Relaxed structures: Si2GeO6

Biaxial strain was applied to Si2GeO6 in the (001) plane. Positive strain is tensile. Indices refer to the conventional cell of the ordered crystal (C222). On the hexagonal axes of the simpler crystal in which Ge and Si aren't told apart, (001) is of the type {0001}. The atoms and the rest of the lattice relaxed, so that the only stress is the imposed one.

Si2GeO6 (C222), -2% biaxial strain in the (001) plane, relaxed in r2SCAN (VASP):
{"group": "C222", "cell": {"a": 5.017, "b": 8.844, "c": 5.795}, "sites": [["Ge", "2b", 0, 0.5, 0], ["O", "4h", 0, 0.216, 0.5], ["O", "8l", 0.2089, 0.3962, 0.1749], ["Si", "4k", 0.25, 0.25, 0.3363]]}

Si2GeO6 (C222), -2% biaxial strain in the (001) plane, relaxed in PBE (VASP):
{"group": "C222", "cell": {"a": 5.064, "b": 8.92, "c": 5.837}, "sites": [["Ge", "2b", 0, 0.5, 0], ["O", "4h", 0, 0.2159, 0.5], ["O", "8l", 0.2104, 0.3966, 0.1749], ["Si", "4k", 0.25, 0.25, 0.3362]]}

Si2GeO6 (C222), -1% biaxial strain in the (001) plane, relaxed in r2SCAN (VASP):
{"group": "C222", "cell": {"a": 5.068, "b": 8.934, "c": 5.727}, "sites": [["Ge", "2b", 0, 0.5, 0], ["O", "4h", 0, 0.2169, 0.5], ["O", "8l", 0.2073, 0.3954, 0.1744], ["Si", "4k", 0.25, 0.25, 0.3363]]}

Si2GeO6 (C222), +1% biaxial strain in the (001) plane, relaxed in r2SCAN (VASP):
{"group": "C222", "cell": {"a": 5.171, "b": 9.114, "c": 5.587}, "sites": [["Ge", "2b", 0, 0.5, 0], ["O", "4h", 0, 0.2186, 0.5], ["O", "8l", 0.2046, 0.3939, 0.1731], ["Si", "4k", 0.25, 0.25, 0.3361]]}

Si2GeO6 (C222), +2% biaxial strain in the (001) plane, relaxed in r2SCAN (VASP):
{"group": "C222", "cell": {"a": 5.222, "b": 9.205, "c": 5.515}, "sites": [["Ge", "2b", 0, 0.5, 0], ["O", "4h", 0, 0.2192, 0.5], ["O", "8l", 0.2035, 0.3933, 0.1724], ["Si", "4k", 0.25, 0.25, 0.3361]]}

Si2GeO6 (C222), +2% biaxial strain in the (001) plane, other dimensions held, relaxed in r2SCAN (VASP):
{"group": "C222", "cell": {"a": 5.222, "b": 9.205, "c": 5.658}, "sites": [["Ge", "2b", 0, 0.5, 0], ["O", "4h", 0, 0.2193, 0.5], ["O", "8l", 0.1992, 0.3924, 0.1739], ["Si", "4k", 0.25, 0.25, 0.3371]]}

Si2GeO6 (C222), +2% biaxial strain in the (001) plane, other dimensions held, relaxed in PBE (VASP):
{"group": "C222", "cell": {"a": 5.27, "b": 9.284, "c": 5.699}, "sites": [["Ge", "2b", 0, 0.5, 0], ["O", "4h", 0, 0.2193, 0.5], ["O", "8l", 0.2011, 0.3929, 0.1739], ["Si", "4k", 0.25, 0.25, 0.337]]}
